Relaxed structures: BaNi2P4

In BaNi2P4, one Ba atom in 4 was replaced by Ca or La. All runs used one cell of 28 atoms, in which the atoms and the lattice relaxed.

Ca substituting for Ba in BaNi2P4 (I4/mmm), 1 in 4, relaxed in PBEsol (VASP):
{"group": "I4/mmm", "cell": {"a": 9.228, "c": 11.188}, "sites": [["Ba", "2b", 0, 0, 0.5], ["Ba", "4d", 0, 0.5, 0.25], ["Ca", "2a", 0, 0, 0], ["Ni", "16m", 0.2494, 0.2494, 0.3752], ["P", "16l", 0.1206, 0.3793, 0], ["P", "16m", 0.1204, 0.1204, 0.2459]]}

La substituting for Ba in BaNi2P4 (I4/mmm), 1 in 4, relaxed in PBEsol (VASP):
{"group": "I4/mmm", "cell": {"a": 9.209, "c": 11.24}, "sites": [["Ba", "2b", 0, 0, 0.5], ["Ba", "4d", 0, 0.5, 0.25], ["La", "2a", 0, 0, 0], ["Ni", "16m", 0.2494, 0.2494, 0.1241], ["P", "16l", 0.1205, 0.3788, 0], ["P", "16m", 0.1207, 0.1207, 0.2473]]}
